Relaxed structures: Sn3Ge4Se2Te5

The amount of Sb in Sn3Ge4Se2Te5 was varied, by putting it in place of one Ge atom (site 1 of 4) in cells of 56 and 14 atoms. In each cell the atoms and the lattice relaxed.

Sb substituting for Ge (site 1 of 4) in Sn3Ge4Se2Te5 (Cm), 6.25% Sb, relaxed in r2SCAN (our DFT code):
56
Lattice="0 -8.569 0 7.9188 -4.2845 0.0202 4.2259 0 24.0955" pbc="T T T"
Se 2.951 -8.569 1.205
Se 2.933 -4.284 1.217
Se 6.883 -10.601 1.252
Se 6.883 -6.537 1.252
Sn 5.168 -8.569 2.996
Sn 1.251 -6.41 3.006
Sn 5.155 -4.284 2.984
Sn 1.251 -2.159 3.006
Te 8.031 -8.569 4.825
Te 4.07 -6.415 4.801
Te 8.037 -4.284 4.811
Te 4.07 -2.154 4.801
Sn 6.398 -10.714 6.82
Sn 2.421 -8.569 6.798
Sn 6.398 -6.424 6.82
Sn 2.433 -4.284 6.805
Te 9.182 -10.713 8.606
Te 5.227 -8.569 8.597
Te 9.182 -6.425 8.606
Te 5.226 -4.284 8.598
Sn 7.503 -8.569 10.613
Sn 3.548 -6.424 10.605
Sn 7.509 -4.284 10.612
Sn 3.548 -2.145 10.605
Te 6.347 -10.714 12.384
Te 2.388 -8.569 12.37
Te 6.347 -6.424 12.384
Te 2.389 -4.284 12.378
Ge 8.489 -10.72 14.195
Ge 4.532 -8.569 14.185
Ge 8.489 -6.418 14.195
Ge 4.53 -4.284 14.192
Te 7.48 -8.569 15.75
Te 3.534 -6.433 15.754
Te 7.492 -4.284 15.764
Te 3.534 -2.136 15.754
Ge 9.6 -8.569 17.546
Ge 5.654 -6.45 17.543
Ge 5.654 -2.119 17.543
Ge 9.606 -4.284 17.564
Se 8.737 -10.699 18.926
Se 4.787 -8.569 18.914
Se 8.737 -6.439 18.926
Se 4.775 -4.284 18.907
Ge 10.748 -10.667 20.496
Ge 6.809 -8.569 20.497
Ge 10.748 -6.471 20.496
Ge 6.774 -4.284 20.472
Te 9.807 -8.569 22.132
Te 5.882 -6.421 22.115
Te 9.775 -4.284 22.081
Te 5.882 -2.148 22.115
Ge 11.978 -8.569 23.884
Ge 8.021 -6.416 23.904
Sb 11.996 -4.284 23.917
Ge 8.021 -2.153 23.904

Sb substituting for Ge (site 1 of 4) in Sn3Ge4Se2Te5 (Cm), 6.25% Sb, relaxed in PBEsol (our DFT code):
56
Lattice="0 -8.4926 0 7.4354 -4.2463 0.1539 4.3748 0 24.0446" pbc="T T T"
Se 2.689 -8.493 1.266
Se 2.687 -4.246 1.265
Se 6.369 -10.551 1.373
Se 6.369 -6.434 1.373
Sn 1.282 -6.363 2.921
Sn 1.282 -2.13 2.921
Sn 4.999 -8.493 3.003
Sn 4.985 -4.246 2.987
Te 7.528 -8.493 4.942
Te 3.813 -6.364 4.862
Te 7.535 -4.246 4.933
Te 3.813 -2.129 4.862
Sn 6.16 -10.618 6.843
Sn 2.442 -8.493 6.757
Sn 6.16 -6.368 6.843
Sn 2.453 -4.246 6.752
Te 4.944 -8.493 8.692
Te 4.949 -4.246 8.698
Te 8.671 -10.611 8.767
Te 8.671 -6.374 8.767
Sn 3.552 -6.363 10.599
Sn 3.552 -2.13 10.599
Sn 7.264 -8.493 10.672
Sn 7.274 -4.246 10.669
Te 2.356 -8.493 12.441
Te 2.347 -4.246 12.45
Te 6.073 -10.623 12.522
Te 6.073 -6.363 12.522
Ge 4.607 -8.493 14.199
Ge 4.596 -4.246 14.198
Ge 8.32 -10.634 14.259
Ge 8.32 -6.351 14.259
Te 3.49 -6.383 15.795
Te 3.49 -2.11 15.795
Te 7.21 -8.493 15.855
Te 7.214 -4.246 15.878
Ge 5.681 -6.407 17.541
Ge 5.681 -2.085 17.541
Ge 9.418 -8.493 17.628
Ge 9.398 -4.246 17.645
Se 4.664 -4.246 18.925
Se 8.416 -10.582 19.028
Se 4.709 -8.493 18.952
Se 8.416 -6.403 19.028
Ge 6.88 -4.246 20.338
Ge 10.559 -10.56 20.522
Ge 6.862 -8.493 20.451
Ge 10.559 -6.425 20.522
Te 5.865 -6.313 22.093
Te 9.47 -4.246 22.145
Te 5.865 -2.18 22.093
Te 9.547 -8.493 22.215
Sb 4.414 -8.493 23.733
Ge 4.346 -4.246 23.781
Ge 8.077 -6.342 23.866
Ge 8.077 -2.151 23.866

Sb substituting for Ge (site 1 of 4) in Sn3Ge4Se2Te5 (Cm), 6.25% Sb, relaxed in HSE06 (our DFT code):
56
Lattice="0 -8.5371 0 7.8095 -4.2686 0.0427 4.2359 0 24.1421" pbc="T T T"
Se 2.881 -8.537 1.224
Se 2.875 -4.269 1.232
Se 6.76 -10.566 1.265
Se 6.76 -6.509 1.265
Sn 5.115 -8.537 3.017
Sn 1.245 -6.389 3.011
Sn 5.096 -4.269 3.008
Sn 1.245 -2.149 3.011
Te 3.997 -6.392 4.834
Te 3.997 -2.145 4.834
Te 7.905 -8.537 4.858
Te 7.916 -4.269 4.852
Sn 6.328 -10.674 6.843
Sn 2.405 -8.537 6.813
Sn 6.328 -6.4 6.843
Sn 2.423 -4.269 6.807
Te 5.155 -8.537 8.634
Te 5.153 -4.269 8.633
Te 9.054 -10.67 8.653
Te 9.054 -6.404 8.653
Sn 7.43 -8.537 10.641
Sn 3.525 -6.4 10.621
Sn 7.436 -4.269 10.637
Sn 3.525 -2.137 10.621
Te 6.273 -10.674 12.437
Te 2.369 -8.537 12.414
Te 6.273 -6.4 12.437
Te 2.371 -4.269 12.42
Ge 8.437 -10.679 14.221
Ge 4.54 -8.537 14.196
Ge 8.437 -6.396 14.221
Ge 4.541 -4.269 14.2
Te 7.425 -8.537 15.802
Te 3.528 -6.408 15.781
Te 7.433 -4.269 15.808
Te 3.528 -2.129 15.781
Ge 9.562 -8.537 17.582
Ge 5.648 -6.428 17.567
Ge 9.568 -4.269 17.591
Ge 5.648 -2.11 17.567
Se 8.68 -10.664 18.976
Se 4.766 -8.537 18.956
Se 8.68 -6.411 18.976
Se 4.754 -4.269 18.959
Ge 6.798 -8.537 20.548
Ge 6.761 -4.269 20.525
Ge 10.687 -10.631 20.558
Ge 10.687 -6.443 20.558
Te 9.729 -8.537 22.195
Te 5.865 -6.401 22.167
Te 9.697 -4.269 22.166
Te 5.865 -2.136 22.167
Ge 11.89 -8.537 23.961
Ge 7.999 -6.397 23.965
Sb 11.898 -4.269 23.988
Ge 7.999 -2.14 23.965

Sb substituting for Ge (site 1 of 4) in Sn3Ge4Se2Te5 (Cm), 6.25% Sb, relaxed in LDA (CP2K):
56
Lattice="0 -8.4259 0 7.4722 -4.2129 0.1132 4.2711 0 23.8533" pbc="T T T"
Se 2.725 -8.426 1.247
Se 2.713 -4.213 1.247
Se 6.39 -10.441 1.344
Se 6.39 -6.411 1.344
Sn 1.236 -6.312 2.919
Sn 1.236 -2.114 2.919
Sn 4.98 -8.426 2.984
Sn 4.947 -4.213 2.971
Te 7.555 -8.426 4.848
Te 3.813 -6.313 4.802
Te 7.558 -4.213 4.844
Te 3.813 -2.113 4.802
Sn 2.388 -8.426 6.707
Sn 2.405 -4.213 6.702
Sn 6.132 -10.534 6.775
Sn 6.132 -6.318 6.775
Te 8.689 -10.528 8.633
Te 4.947 -8.426 8.574
Te 8.689 -6.323 8.633
Te 4.952 -4.213 8.575
Sn 7.234 -8.426 10.55
Sn 3.497 -6.317 10.503
Sn 3.497 -2.109 10.503
Sn 7.239 -4.213 10.553
Te 6.072 -10.537 12.347
Te 2.336 -8.426 12.291
Te 6.072 -6.315 12.347
Te 2.333 -4.213 12.295
Ge 8.266 -10.541 14.122
Ge 4.539 -8.426 14.069
Ge 8.266 -6.311 14.122
Ge 4.538 -4.213 14.062
Te 3.465 -6.323 15.635
Te 3.465 -2.103 15.635
Te 7.198 -8.426 15.69
Te 7.202 -4.213 15.699
Ge 5.601 -6.341 17.417
Ge 5.601 -2.085 17.417
Ge 9.356 -8.426 17.47
Ge 9.352 -4.213 17.476
Se 8.398 -10.522 18.827
Se 4.66 -8.426 18.775
Se 8.398 -6.329 18.827
Se 4.635 -4.213 18.76
Ge 6.772 -4.213 20.212
Ge 10.482 -10.502 20.349
Ge 6.762 -8.426 20.294
Ge 10.482 -6.35 20.349
Te 5.795 -6.287 21.913
Te 9.417 -4.213 21.947
Te 5.795 -2.139 21.913
Te 9.494 -8.426 21.995
Sb 4.285 -8.426 23.593
Ge 11.667 -8.426 23.747
Ge 7.969 -6.304 23.7
Ge 7.969 -2.122 23.7

Sb substituting for Ge (site 1 of 4) in Sn3Ge4Se2Te5 (Cm), 25% Sb, relaxed in r2SCAN (our DFT code):
14
Lattice="0 -4.4339 0 3.8988 2.2169 0.0394 0.4564 2.2169 23.9432" pbc="T T T"
Se 2.817 0 1.249
Sn 1.271 -2.217 3.073
Te 0.112 0 4.793
Sn 2.489 0 6.829
Te 1.318 -2.217 8.55
Sn 3.623 2.217 10.595
Te 2.479 0 12.316
Ge 0.723 -2.217 14.117
Te 3.622 2.217 15.664
Ge 1.824 0 17.436
Se 0.963 -2.217 18.734
Ge 2.939 2.217 20.321
Te 1.982 0 21.864
Sb 4.15 0 23.802

Sb substituting for Ge (site 1 of 4) in Sn3Ge4Se2Te5 (Cm), 25% Sb, relaxed in PBEsol (our DFT code):
14
Lattice="0 -4.37 0 3.6881 2.185 0.108 0.8545 2.185 23.7918" pbc="T T T"
Se 2.591 0 1.361
Sn 1.328 -2.185 2.989
Te 3.78 2.185 4.9
Sn 2.481 0 6.774
Te 1.261 -2.185 8.587
Sn 3.6 2.185 10.566
Te 2.411 0 12.389
Ge 0.986 -2.185 14.008
Te 3.574 2.185 15.7
Ge 2.103 0 17.309
Se 1.116 -2.185 18.721
Ge 3.346 2.185 20.1
Te 2.295 0 21.778
Sb 0.963 2.185 23.501

Sb substituting for Ge (site 1 of 4) in Sn3Ge4Se2Te5 (Cm), 25% Sb, relaxed in HSE06 (our DFT code):
14
Lattice="0 -4.4096 0 3.8687 2.2048 0.0499 0.5168 2.2048 23.9767" pbc="T T T"
Se 2.796 0 1.262
Sn 1.281 -2.205 3.085
Te 0.114 0 4.818
Sn 2.478 0 6.845
Te 1.308 -2.205 8.579
Sn 3.601 2.205 10.608
Te 2.466 0 12.349
Ge 0.767 -2.205 14.097
Te 3.637 2.205 15.682
Ge 1.887 0 17.427
Se 1.012 -2.205 18.773
Ge 3.01 2.205 20.346
Te 2.044 0 21.914
Sb 4.153 0 23.88

Sb substituting for Ge (site 1 of 4) in Sn3Ge4Se2Te5 (Cm), 25% Sb, relaxed in LDA (CP2K):
14
Lattice="0 -4.3439 0 3.6892 2.172 0.0987 0.7988 2.172 23.6464" pbc="T T T"
Se 2.603 0 1.391
Sn 1.318 -2.172 2.988
Te 3.79 2.172 4.865
Sn 2.462 0 6.729
Te 1.265 -2.172 8.508
Sn 3.565 2.172 10.478
Te 2.406 0 12.258
Ge 0.927 -2.172 13.91
Te 3.556 2.172 15.574
Ge 2.026 0 17.213
Se 1.096 -2.172 18.593
Ge 3.258 2.172 19.994
Te 2.256 0 21.649
Sb 0.898 2.172 23.382
